Monoclinic ZnSnS2 from first principles

ZnSnS2 was modelled from PbSnS2 (C2/m; itself made from PbS by substitution) by replacing Pb by Zn.

How was it computed?
We optimised the atoms and lattice with plane-wave r2SCAN, keeping the symmetry. For comparison we relaxed it with the hybrid HSE06, PBEsol and the machine-learned potential PET-OMat-S.

Computing times, on virtual CPUs of a shared Intel Xeon server
Method | k-points | One run
r2SCAN | 7×7×4 | 3.9 min on 1 CPU
PBEsol | 7×7×4 | 1.8 min on 1 CPU
r2SCAN+SOC | 7×7×4 | 2.8 min on 2 CPUs
HSE06 | 4×4×3 | 2.8 min on 1 CPU
HSEsol | 4×4×3 | 2.5 min on 1 CPU
PET-OMat-S | n/a | under 1 s on 1 CPU
One run is the wall time to compute the 8-atom cell from scratch, at fixed geometry with those k-points, plus any analysis of its bands, orbitals and charges, which differs between methods. Semilocal runs correct the energies, forces and stresses of HSE06 and HSEsol for a coarse k-mesh, and a single run's time leaves them out.

A machine-learned potential finds that this structure, once disturbed, distorts and gains at least 144 meV per atom. The formation energy's elemental references include the S8 molecule. The HSE06 k-mesh is coarse, which can put its gap about 0.1 eV off.

What does the calculation predict?
Property | r2SCAN | HSE06 | PBEsol | PET-OMat-S
Band gap (eV) | 0.12 | 0.44 | 0.00 | n/a
Formation energy (eV/atom) | −0.488 | −0.445 | −0.455 | −0.410
Volume per atom (Å³) | 20.74 | 20.88 | 19.82 | 21.15
Bulk modulus (GPa) | n/a | n/a | 60 | 45
Harmonic-mean hole mass (m_e) | n/a | 0.36 | n/a | n/a
Shear modulus (GPa) | n/a | n/a | 25 | 18
Debye temperature from elasticity (K) | n/a | n/a | 269 | 235

What is known of its stability?
At 0 K, r2SCAN finds it unstable, with imaginary vibration at the zone centre (down to 144i cm⁻¹).

Where are the atoms?
Monoclinic, C2/m (No. 12), with a = 12.595 Å, b = 3.803 Å, c = 7.034 Å, β = 100.0°
S 4i (0.7672, 0, 0.214), 2d (0, 1/2, 1/2), 2a (0, 0, 0)
Sn 4i (0.1236, 0, 0.367)
Zn 4i (0.3609, 0, 0.093)

Zn has 5 S at 2.46 to 2.74 Å; Sn has 6 S at 2.72 to 3.03 Å.